Relaxed structures: GeSiO4

Films of GeSiO4 with (010) faces were cut to different thicknesses. Each has the bulk's composition, and bare surfaces. Indices refer to the conventional cell of the ordered crystal (Pc). The in-plane lattice was held at the bulk's, and all atoms relaxed.

The (010) surface of GeSiO4 (Pc), 5.1 Å film, relaxed in PBEsol (Quantum ESPRESSO):
12
Lattice="5.0296 0 0 -0.011 7.0259 0 0 0 16.8158" pbc="T T F"
O 1.41 0.361 7.001
O 3.977 6.762 6.987
O 4.841 2.46 7.357
O 2.376 4.443 7.541
Si 5.004 0.827 7.603
Ge 2.477 6.224 7.676
Ge 4.997 2.711 9.14
Si 2.484 4.34 9.212
O 4.897 0.93 9.274
O 2.32 5.973 9.458
O 1.468 3.249 9.828
O 3.92 3.874 9.815

The (010) surface of GeSiO4 (Pc), 10.2 Å film, relaxed in PBEsol (Quantum ESPRESSO):
24
Lattice="5.0296 0 0 -0.011 7.0259 0 0 0 21.9262" pbc="T T F"
O 3.863 6.847 7.513
O 1.295 0.407 7.558
O 4.734 2.499 8.024
O 2.323 4.544 7.977
Si 4.889 0.895 8.156
Ge 2.377 6.281 8.181
Si 2.605 4.23 9.594
O 4.825 0.872 9.828
Ge 0.04 2.669 9.867
O 1.77 2.917 9.987
O 4.161 4.144 10.041
O 2.259 5.851 10.016
O 1.652 0.631 11.885
O 4.78 2.338 11.91
O 4.279 6.43 11.939
O 2.305 4.385 12.098
Ge 2.549 6.182 12.059
Si 0.096 0.717 12.332
Ge 4.897 2.768 13.745
Si 2.369 4.408 13.77
O 4.843 1.031 13.949
O 2.214 6.012 13.903
O 1.354 3.334 14.413
O 3.804 3.92 14.368

The (010) surface of GeSiO4 (Pc), 15.3 Å film, relaxed in PBEsol (Quantum ESPRESSO):
36
Lattice="5.0296 0 0 -0.011 7.0259 0 0 0 27.0366" pbc="T T F"
O 4.568 2.505 6.875
O 4.166 6.692 6.95
O 1.504 0.646 7.064
Si 4.943 1.118 7.421
Ge 2.551 6.397 7.387
O 2.144 4.813 7.891
O 4.764 0.99 9.092
Si 2.501 4.29 9.432
O 4.072 3.954 9.623
O 1.648 2.967 9.772
Ge 4.991 2.504 9.942
O 2.162 5.633 10.311
O 4.684 2.135 11.631
Ge 2.523 6.086 11.968
O 4.21 6.506 12.11
O 1.605 0.48 12.351
Si 0.017 0.822 12.524
O 2.174 4.694 12.959
O 4.694 1.181 14.078
Si 2.527 4.335 14.513
O 4.114 3.993 14.685
O 1.701 2.993 14.926
Ge 0.014 2.573 15.069
O 2.164 5.648 15.405
O 4.682 2.12 16.726
Ge 2.471 6.016 17.095
O 4.157 6.48 17.265
O 1.563 0.441 17.414
Si 5.021 0.777 17.605
O 2.244 4.503 17.945
O 4.664 1.3 19.145
Ge 0.042 2.884 19.65
Si 2.423 4.631 19.616
O 4.013 4.159 19.973
O 1.657 3.179 20.086
O 2.047 6.018 20.161
